Computed properties of Zr3Ti4NbN8 (Pm)

The starting structure is that of TiN (Fm-3m), with 3/8 of the Ti replaced by Zr and 1/8 of the Ti replaced by Nb in one ordered arrangement.

Method
PBE: plane-wave DFT (Quantum ESPRESSO), gave the structure
MACE-MPA-0: machine-learned potential, relaxed for itself

Computing times, on virtual CPUs of a shared server
Method | k-points | One run
PBE (Quantum ESPRESSO) | 6×9×3 | 8.1 min on 8 CPUs
r2SCAN (VASP) | 6×9×3 | not given
MACE-MPA-0 | n/a | under 1 s on 1 CPU
One run is the wall time to compute the 16-atom cell from scratch, at fixed geometry with those k-points, plus any analysis of its bands, orbitals and charges, which differs between methods.

The density of states is a broadened average over interpolated bands, and can be 20% or more from the value at the Fermi level itself.

Structure
The crystal is monoclinic (Pm). Its primitive cell in POSCAR format:
Zr3Ti4NbN8
1.0
5.4181 0 0.0038
0 3.1168 0
-1.7988 0 10.1603
N Ti Zr Nb
8 4 3 1
Direct
0.6254 0 0.8785
0.1261 0.5 0.8749
0.3818 0.5 0.6294
0.8727 0 0.635
0.1219 0 0.3628
0.623 0.5 0.3645
0.868 0.5 0.1298
0.3835 0 0.1253
0.5009 0.5 0.0003
0.7379 0.5 0.7522
0.2568 0.5 0.249
0.7419 0 0.2445
0.0004 0 0.0027
0.4999 0 0.4971
0.0001 0.5 0.4984
0.2596 0 0.7554

Properties
Property | Method and value
Formation energy (eV/atom) | PBE gives −1.622, MACE-MPA-0 gives −1.619
Bulk modulus (GPa) | MACE-MPA-0 gives 251
Density of states within 0.4 eV of E_F (states/eV per atom) | PBE gives 0.40

Stability
At 0 K, MACE-MPA-0 finds no imaginary vibration in a supercell of 64 atoms.